Relaxed structures: Pb2SnS3

One point defect at a time was put into Pb2SnS3: S vacancy (next to 6 Pb); Sn-on-S antisite (next to 6 Pb); Sn vacancy. The perfect cell has 24 atoms. Its lattice was held, and the atoms relaxed.

A neutral S vacancy (next to 6 Pb) in Pb2SnS3 (P-3m1), 24-atom cell, relaxed in PBEsol (VASP):
{"group": "P-3m1", "cell": {"a": 8.263, "c": 10.135}, "sites": [["Pb", "2d", "1/3", "2/3", 0.83], ["Pb", "6i", 0.1627, 0.3254, 0.1657], ["S", "2d", "1/3", "2/3", 0.3298], ["S", "3e", 0, 0.5, 0], ["S", "6i", 0.1672, 0.3344, 0.6583], ["Sn", "1b", 0, 0, 0.5], ["Sn", "3f", 0, 0.5, 0.5]]}

A neutral Sn-on-S antisite (next to 6 Pb) in Pb2SnS3 (P-3m1), 24-atom cell, relaxed in PBEsol (VASP):
{"group": "P-3m1", "cell": {"a": 8.263, "c": 10.135}, "sites": [["Pb", "2d", "1/3", "2/3", 0.8285], ["Pb", "6i", 0.1697, 0.3394, 0.1699], ["S", "2d", "1/3", "2/3", 0.352], ["S", "3e", 0, 0.5, 0], ["S", "6i", 0.168, 0.3359, 0.6572], ["Sn", "1a", 0, 0, 0], ["Sn", "1b", 0, 0, 0.5], ["Sn", "3f", 0, 0.5, 0.5]]}

A neutral Sn vacancy in Pb2SnS3 (P-3m1), 24-atom cell, relaxed in PBEsol (VASP):
{"group": "P-3m1", "cell": {"a": 8.263, "c": 10.135}, "sites": [["Pb", "2d", "1/3", "2/3", 0.8256], ["Pb", "6i", 0.1647, 0.3295, 0.174], ["S", "1a", 0, 0, 0], ["S", "2d", "1/3", "2/3", 0.3427], ["S", "3e", 0, 0.5, 0], ["S", "6i", 0.1716, 0.3432, 0.6583], ["Sn", "3f", 0, 0.5, 0.5]]}
